Relaxed structures: Zr4Pd2O

One point defect at a time was put into Zr4Pd2O: O vacancy; H interstitial. The perfect cell has 28 atoms. Its lattice was held, and the atoms relaxed.

Zr4Pd2O (Fd-3m), relaxed in PBEsol (Quantum ESPRESSO):
{"group": "Fd-3m", "origin": 2, "cell": {"a": 12.384}, "sites": [["O", "16c", 0, 0, 0], ["Pd", "32e", 0.0355, 0.0355, 0.7145], ["Zr", "16d", 0, 0, 0.5], ["Zr", "48f", 0.0561, 0.375, 0.375]]}

A neutral O vacancy in Zr4Pd2O (Fd-3m), 28-atom cell, relaxed in PBEsol (Quantum ESPRESSO):
{"group": "R-3m", "cell": {"a": 8.757, "c": 21.45}, "sites": [["O", "9d", 0, 0.5, 0.5], ["Pd", "6c", 0, 0, 0.2916], ["Pd", "18h", 0.0869, 0.5435, 0.2619], ["Zr", "3b", 0, 0, 0.5], ["Zr", "9e", 0, 0.5, 0], ["Zr", "18h", 0.0862, 0.5431, 0.6018], ["Zr", "18h", 0.0931, 0.5466, 0.8537]]}

A neutral H interstitial in Zr4Pd2O (Fd-3m), 28-atom cell, relaxed in PBEsol (Quantum ESPRESSO):
{"group": "F-43m", "cell": {"a": 12.384}, "sites": [["H", "4b", 0, 0, 0.5], ["O", "16e", 0.1253, 0.1253, 0.3747], ["Pd", "16e", 0.0907, 0.0907, 0.0907], ["Pd", "16e", 0.1627, 0.1627, 0.6627], ["Zr", "16e", 0.1244, 0.1244, 0.8756], ["Zr", "24f", 0, 0, 0.3187], ["Zr", "24g", 0.0683, 0.25, 0.25]]}
